Relaxed structures: Hf3Ge2

In Hf3Ge2, one Ge atom in 12 was replaced by Fe or Cd. All runs used one cell of 30 atoms, in which the atoms and the lattice relaxed.

Fe substituting for Ge in Hf3Ge2 (P4/mbm), 1 in 12, relaxed in r2SCAN:
{"group": "Amm2", "cell": {"a": 11.133, "b": 10.023, "c": 10.034}, "sites": [["Fe", "2a", 0, 0, 0.874], ["Ge", "2a", 0, 0, 0.1266], ["Ge", "4c", 0.334, 0, 0.1301], ["Ge", "4c", 0.3365, 0, 0.869], ["Ge", "4d", 0, 0.1296, 0.4985], ["Ge", "8f", 0.3312, 0.1305, 0.5007], ["Hf", "2b", 0.5, 0, 0.3314], ["Hf", "2b", 0.5, 0, 0.6677], ["Hf", "4c", 0.1615, 0, 0.6803], ["Hf", "4c", 0.1668, 0, 0.3276], ["Hf", "4d", 0, 0.2414, 0.7522], ["Hf", "4e", 0.5, 0.1721, 0.0003], ["Hf", "8f", 0.1647, 0.1666, 0.9962], ["Hf", "8f", 0.3353, 0.2492, 0.2492]]}

Fe substituting for Ge in Hf3Ge2 (P4/mbm), 1 in 12, relaxed in PBEsol:
{"group": "Amm2", "cell": {"a": 11.007, "b": 9.965, "c": 9.984}, "sites": [["Fe", "2a", 0, 0, 0.8762], ["Ge", "2a", 0, 0, 0.1269], ["Ge", "4c", 0.3341, 0, 0.1298], ["Ge", "4c", 0.3371, 0, 0.8693], ["Ge", "4d", 0, 0.1293, 0.4986], ["Ge", "8f", 0.3308, 0.1302, 0.5008], ["Hf", "2b", 0.5, 0, 0.3309], ["Hf", "2b", 0.5, 0, 0.6676], ["Hf", "4c", 0.1617, 0, 0.6806], ["Hf", "4c", 0.1667, 0, 0.3271], ["Hf", "4d", 0, 0.2421, 0.7518], ["Hf", "4e", 0.5, 0.1728, 0.0003], ["Hf", "8f", 0.1646, 0.1663, 0.9958], ["Hf", "8f", 0.3347, 0.2493, 0.2494]]}

Fe substituting for Ge in Hf3Ge2 (P4/mbm), 1 in 12, relaxed in HSE06:
{"group": "Amm2", "cell": {"a": 11.17, "b": 10.05, "c": 10.039}, "sites": [["Fe", "2a", 0, 0, 0.8642], ["Ge", "2a", 0, 0, 0.1244], ["Ge", "4c", 0.3339, 0, 0.1307], ["Ge", "4c", 0.335, 0, 0.8705], ["Ge", "4d", 0, 0.1305, 0.4963], ["Ge", "8f", 0.3322, 0.1299, 0.5007], ["Hf", "2b", 0.5, 0, 0.3319], ["Hf", "2b", 0.5, 0, 0.6693], ["Hf", "4c", 0.1623, 0, 0.6787], ["Hf", "4c", 0.1668, 0, 0.3278], ["Hf", "4d", 0, 0.2383, 0.7524], ["Hf", "4e", 0.5, 0.1714, 0.0012], ["Hf", "8f", 0.1664, 0.1689, 0.9989], ["Hf", "8f", 0.337, 0.2491, 0.2491]]}

Cd substituting for Ge in Hf3Ge2 (P4/mbm), 1 in 12, relaxed in r2SCAN:
{"group": "Amm2", "cell": {"a": 11.052, "b": 10.167, "c": 10.128}, "sites": [["Cd", "2a", 0, 0, 0.8698], ["Ge", "2a", 0, 0, 0.1298], ["Ge", "4c", 0.3282, 0, 0.8697], ["Ge", "4c", 0.3335, 0, 0.1309], ["Ge", "4d", 0, 0.1309, 0.4999], ["Ge", "8f", 0.3367, 0.1303, 0.4995], ["Hf", "2b", 0.5, 0, 0.3287], ["Hf", "2b", 0.5, 0, 0.6735], ["Hf", "4c", 0.167, 0, 0.3297], ["Hf", "4c", 0.1693, 0, 0.6623], ["Hf", "4d", 0, 0.2456, 0.2486], ["Hf", "4e", 0.5, 0.1678, 0.9998], ["Hf", "8f", 0.1697, 0.1757, 0.005], ["Hf", "8f", 0.3349, 0.25, 0.2495]]}

Cd substituting for Ge in Hf3Ge2 (P4/mbm), 1 in 12, relaxed in PBEsol:
{"group": "Amm2", "cell": {"a": 10.934, "b": 10.106, "c": 10.069}, "sites": [["Cd", "2a", 0, 0, 0.8701], ["Ge", "2a", 0, 0, 0.1293], ["Ge", "4c", 0.3282, 0, 0.8703], ["Ge", "4c", 0.3332, 0, 0.1302], ["Ge", "4d", 0, 0.1302, 0.5], ["Ge", "8f", 0.337, 0.1297, 0.4994], ["Hf", "2b", 0.5, 0, 0.3276], ["Hf", "2b", 0.5, 0, 0.6744], ["Hf", "4c", 0.1671, 0, 0.3292], ["Hf", "4c", 0.1697, 0, 0.663], ["Hf", "4d", 0, 0.2457, 0.2488], ["Hf", "4e", 0.5, 0.1682, 0.9997], ["Hf", "8f", 0.1695, 0.1764, 0.0051], ["Hf", "8f", 0.3347, 0.25, 0.2495]]}

Cd substituting for Ge in Hf3Ge2 (P4/mbm), 1 in 12, relaxed in HSE06:
{"group": "Amm2", "cell": {"a": 11.075, "b": 10.183, "c": 10.147}, "sites": [["Cd", "2a", 0, 0, 0.8698], ["Ge", "2a", 0, 0, 0.1297], ["Ge", "4c", 0.3278, 0, 0.8698], ["Ge", "4c", 0.3336, 0, 0.1309], ["Ge", "4d", 0, 0.1309, 0.4999], ["Ge", "8f", 0.3368, 0.1302, 0.4995], ["Hf", "2b", 0.5, 0, 0.3289], ["Hf", "2b", 0.5, 0, 0.6736], ["Hf", "4c", 0.1671, 0, 0.3298], ["Hf", "4c", 0.1693, 0, 0.6619], ["Hf", "4d", 0, 0.2454, 0.2484], ["Hf", "4e", 0.5, 0.1676, 0], ["Hf", "8f", 0.1698, 0.1759, 0.0052], ["Hf", "8f", 0.3351, 0.25, 0.2495]]}
